Relaxed structures: Pt2AgZn

One point defect at a time was put into strained Pt2AgZn: Zn vacancy; Pt-on-Zn antisite; Pt vacancy. The perfect cell has 32 atoms. Its lattice was held, and the atoms relaxed.

A neutral Zn vacancy in Pt2AgZn (Pmmm), under +1% of biaxial strain in the (100) plane ({100} on the underlying tetragonal axes), 32-atom cell, relaxed in PBEsol:
{"group": "Fmmm", "cell": {"a": 11.185, "b": 11.63, "c": 14.821}, "sites": [["Ag", "8c", 0, 0.25, 0.25], ["Ag", "8e", 0.25, 0.25, 0], ["Ag", "8f", 0.25, 0.25, 0.25], ["Ag", "8h", 0, 0.2436, 0], ["Pt", "32p", 0.124, 0.1159, 0.1261], ["Pt", "32p", 0.1251, 0.1173, 0.3766], ["Zn", "4b", 0, 0, 0.5], ["Zn", "8d", 0.25, 0, 0.25], ["Zn", "8g", 0.24, 0, 0], ["Zn", "8i", 0, 0, 0.2513]]}

A neutral Pt-on-Zn antisite in Pt2AgZn (Pmmm), under +1% of biaxial strain in the (100) plane ({100} on the underlying tetragonal axes), 32-atom cell, relaxed in PBEsol:
{"group": "Fmmm", "cell": {"a": 11.185, "b": 11.63, "c": 14.821}, "sites": [["Ag", "8c", 0, 0.25, 0.25], ["Ag", "8e", 0.25, 0.25, 0], ["Ag", "8f", 0.25, 0.25, 0.25], ["Ag", "8h", 0, 0.2493, 0], ["Pt", "4a", 0, 0, 0], ["Pt", "32p", 0.1248, 0.1172, 0.375], ["Pt", "32p", 0.1259, 0.1185, 0.1271], ["Zn", "4b", 0, 0, 0.5], ["Zn", "8d", 0.25, 0, 0.25], ["Zn", "8g", 0.247, 0, 0], ["Zn", "8i", 0, 0, 0.2505]]}
